Crystal record: Bi2Sb2PO4Cl (Cm)

This crystal was derived from Bi4PO4Cl (C2/m; itself made from Bi2O2Se by substitution) by replacing 50% of the Bi by Sb in an ordered pattern.

Structure relaxed by PBE in the program VASP. Also run on that structure: the hybrid HSE06@PBE (GPAW). Relaxed separately: the machine-learned potential MACE-MPA-0.

Computing times, on virtual CPUs of a shared server
Method | k-points | One run
PBE (VASP) | 7×7×3 | not given
HSE06@PBE (GPAW) | 4×4×2 | 5.8 min on 8 CPUs
MACE-MPA-0 | n/a | under 1 s on 1 CPU
One run is the wall time to compute the 10-atom cell from scratch, at fixed geometry with those k-points, plus any analysis of its bands, orbitals and charges, which differs between methods.

A machine-learned potential finds that this structure, once disturbed, distorts and gains at least 6 meV per atom. Spin-orbit coupling is left out of the properties listed below, though the crystal holds Bi. The formation energy's elemental references include orthorhombic P.

Band gap (eV): PBE gives 1.15, HSE06@PBE gives 1.65
Formation energy (eV/atom): PBE gives −0.930, MACE-MPA-0 gives −1.026
Volume per atom (Å³): PBE gives 18.85, MACE-MPA-0 gives 19.39
Harmonic-mean electron mass (m_e): PBE gives 0.452

In PBE the valence edge is mainly O p and P p. mBJ in the program VASP has no result, as it failed a test of convergence.

At 0 K, MACE-MPA-0 finds almost no stiffness against one strain.

The crystal is monoclinic (Cm). Its primitive cell in JSON:
{"lattice_angstrom": [[6.2988, -1.8949, 0.2244], [6.2988, 1.8949, 0.2244], [-2.0561, 0.0, 7.8241]], "species": ["O", "O", "O", "O", "P", "Cl", "Sb", "Sb", "Bi", "Bi"], "fractional": [[0.7566, 0.7566, 0.1158], [0.2584, 0.2584, 0.3639], [0.7491, 0.7491, 0.6128], [0.2593, 0.2593, 0.8919], [0.0168, 0.0168, 0.5415], [0.0217, 0.0217, 0.0133], [0.3333, 0.3333, 0.151], [0.3465, 0.3465, 0.6036], [0.606, 0.606, 0.369], [0.6522, 0.6522, 0.8373]]}